AlPSnS (P3m1)

This crystal was modelled from AlPSiS (P3m1) by replacing Si by Sn.

Method
Structure relaxed by HSE06+D3 in the program VASP. Also run on that structure: LDA+SOC (GPAW). Relaxed separately: r2SCAN+D3(BJ) (VASP).

Computing times, on virtual CPUs of a shared Intel Xeon server
Method | k-points | One run
HSE06+D3 (VASP) | 4×4×2 | not given
r2SCAN+D3(BJ) (VASP) | 9×9×4 | not given
LDA+SOC (GPAW) | 9×9×4 | 59 s on 2 CPUs
rSCAN (GPAW) | 9×9×4 | 96 s on 2 CPUs
DD-RSH-CAM (VASP) | 5×5×2 | not given
RPA@r2SCAN (VASP) | n/a | not given
One run is the wall time to compute the 4-atom cell from scratch, at fixed geometry with those k-points, plus any analysis of its bands, orbitals and charges, which differs between methods. One run of DD-RSH-CAM (VASP) leaves out the run for its permittivity. Semilocal runs correct the energies, forces and stresses of HSE06+D3 (VASP) for a coarse k-mesh, and a single run's time leaves them out. The RPA's time for a cell covers about twenty starts of its program, on the primitive cell and several k-meshes, which count as one run.

The formation energy's elemental references include orthorhombic P and the S8 molecule. HSE06+D3 (VASP): In tests on layered crystals, this functional mostly had a layer's own lattice within 1%, but put the layers 2 to 3% too far apart. The HSE06+D3 k-mesh is coarse, which can put its gap about 0.1 eV off.

Properties
Band gap (eV): HSE06+D3 gives 1.65, r2SCAN+D3(BJ) gives 1.05, LDA+SOC gives 0.85
Formation energy (eV/atom): r2SCAN+D3(BJ) gives −0.477
Volume per atom (Å³): HSE06+D3 gives 24.75, r2SCAN+D3(BJ) gives 24.25
Bulk modulus (GPa): HSE06+D3 gives 29, r2SCAN+D3(BJ) gives 34
Harmonic-mean electron mass (m_e): r2SCAN+D3(BJ) gives 0.492
Harmonic-mean hole mass (m_e): r2SCAN+D3(BJ) gives 0.42, LDA+SOC gives 0.43

In HSE06+D3 the valence edge is mainly S p and P p. HLE16 in the program VASP disagrees on the harmonic-mean hole mass, giving 0.76 m_e. Local-orbital LDA in the program SIESTA disagrees on the band gap, giving 0.28 eV.

Stability
At 0 K, rev-vdW-DF2 in the program VASP finds no imaginary vibration at the zone centre. The RPA's numerical error is about 5 meV per atom in a crystal with a clear gap and 15 in one without, or at times three times that, so it doesn't resolve smaller differences. In RPA@r2SCAN (VASP), at the HSE06+D3 geometry, this crystal's formation energy from the elements is −0.562 eV/atom.

Structure
The crystal is trigonal (P3m1). Its primitive cell in fractional coordinates:
a, b, c = 3.763, 3.763, 8.072 Å; α, β, γ = 90°, 90°, 120°
Al 0 0 0.9627
Sn 0 0 0.2929
P 0.3333 0.6667 0.4428
S 0.6667 0.3333 0.8509